Bi2OSeCl2 (P-4m2)

Bi2OSeCl2 was derived from Bi2OSBr2 (P-4m2; itself made from BiOCl by substitution) by replacing Br by Cl, then replacing S by Se.

Method
Structure relaxed by PBEsol in our DFT code. Also run on that structure: the hybrid PBE0@PBE (GPAW) and r2SCAN+D3(BJ) (VASP). Relaxed separately: the machine-learned potential SevenNet-l3i5.

Computing times, on virtual CPUs of a shared Intel Xeon (Granite Rapids) server
Method | k-points | One run
PBEsol (our DFT code) | 6×6×4 | 36 s on 1 CPU
r2SCAN+D3(BJ) (VASP) | 6×6×4 | not given
PBE0@PBE (GPAW) | 4×4×2 | not given
SevenNet-l3i5 | n/a | under 1 s on 1 CPU
One run is the wall time to compute the 6-atom cell from scratch, at fixed geometry with those k-points, plus any analysis of its bands, orbitals and charges, which differs between methods.

A machine-learned potential finds that this structure, once disturbed, distorts and gains at least 228 meV per atom. Spin-orbit coupling is left out of the properties listed below, though the crystal holds Bi.

Structure
Tetragonal, P-4m2 (No. 115), with a = 4.271 Å, c = 7.402 Å
O 1a (0, 0, 0)
Se 1b (1/2, 1/2, 0)
Cl 2g (0, 1/2, 0.357)
Bi 2g (1/2, 0, 0.209)

Properties
Band gap (eV): PBEsol gives 0.77, PBE0@PBE gives 2.48, r2SCAN+D3(BJ) gives 1.17
Formation energy (eV/atom): PBEsol gives −0.669, SevenNet-l3i5 gives −0.601
Volume per atom (Å³): PBEsol gives 22.50, SevenNet-l3i5 gives 23.57
Harmonic-mean electron mass (m_e): PBEsol gives 0.277, r2SCAN+D3(BJ) gives 0.291
Harmonic-mean hole mass (m_e): PBEsol gives 0.64, r2SCAN+D3(BJ) gives 0.66
Highest TO phonon at Γ (cm⁻¹): PBEsol gives 249, SevenNet-l3i5 gives 250

In PBEsol the gap is indirect; the valence edge is mainly O p and Se p; the conduction edge is mainly Bi p.

Stability
At 0 K, PBEsol finds it unstable, with imaginary vibration at the zone centre (down to 93i cm⁻¹).